Computed properties of Mn2Fe2PdNi3 (C2/m)

The starting structure is that of NiFe (P4/mmm), with 1/2 of the Fe replaced by Mn and 1/4 of the Ni replaced by Pd in one ordered arrangement.

Structure relaxed by PBEsol in a DFT program. Also run on that structure: the hybrid HSE06. Relaxed separately: the machine-learned potential PET-OMat-S.

Computing times, on virtual CPUs of a shared AMD EPYC server
Method | k-points | One run
PBEsol | 6×6×4 | 3.2 min on 8 CPUs
r2SCAN | 6×6×4 | 2.1 min on 4 CPUs
HSE06 | 6×6×4 | 7.2 min on 16 CPUs
HSEsol | 6×6×4 | 3.7 min on 16 CPUs
PET-OMat-S | n/a | under 1 s on 1 CPU
PBEsol+DMFT (w2dynamics) | 8×8×8 | not given
One run is the wall time to compute the 16-atom cell from scratch, at fixed geometry with those k-points, plus any analysis of its bands, orbitals and charges, which differs between methods. DMFT's k-points and times are for primitive cells, which can have fewer atoms, and one run covers its bands and all the iterations of its loop.

The formation energy's elemental references include antiferromagnetic fcc Mn. HSE06 tends to make a metal's bands too wide and its moments too large, so a GGA is often nearer to measurement. The density of states is a broadened average over interpolated bands, and can be 20% or more from the value at the Fermi level itself. Bulk Mn2Fe2PdNi3 was computed with one antiparallel order, which can lower its symmetry. At its relaxed geometry under PBEsol, the parallel order ends about 115 meV per magnetic atom higher, and no other order was tried.

{"space_group": "C2/m (No. 12)", "abc_angstrom": [8.809, 5.061, 5.056], "angles": [90, 124.95, 90], "sites": [["Mn", "4e", 0.25, 0.25, 0], ["Fe", "4f", 0.25, 0.25, 0.5], ["Ni", "2b", 0, 0.5, 0], ["Ni", "2a", 0, 0, 0], ["Ni", "2c", 0, 0, 0.5], ["Pd", "2d", 0, 0.5, 0.5]]}

Property | PBEsol | HSE06 | PET-OMat-S
Formation energy (eV/atom) | −0.004 | n/a | −0.009
Spin moment per atom (μB) | 0.00 | 0.02 | n/a
Volume per atom (Å³) | 11.55 | n/a | 12.40
Bulk modulus (GPa) | n/a | n/a | 122
Density of states within 0.4 eV of E_F (states/eV per atom) | 0.97 | 0.35 | n/a

It has no band gap in PBEsol, and the states at the Fermi level are mainly Fe d and Ni d. It has none in HSE06 or HSEsol either. Dynamical mean-field theory (PBEsol+DMFT in w2dynamics; U = 6.6 eV and J = 0.82 eV on Fe d; U = 6 eV and J = 0.76 eV on Mn d; U = 8.5 eV and J = 0.93 eV on Ni d; U = 5.1 eV and J = 0.7 eV on Pd d) describes the paramagnet at 600 K. Such results depend on U and J. The paramagnet is a bad metal, in which d electrons of Mn and Fe scatter too strongly to form quasiparticles, so it has no mass enhancement. It has unscreened d moments of up to 3.3 μB.

At 0 K, PET-OMat-S finds no imaginary vibration in a supercell of 64 atoms.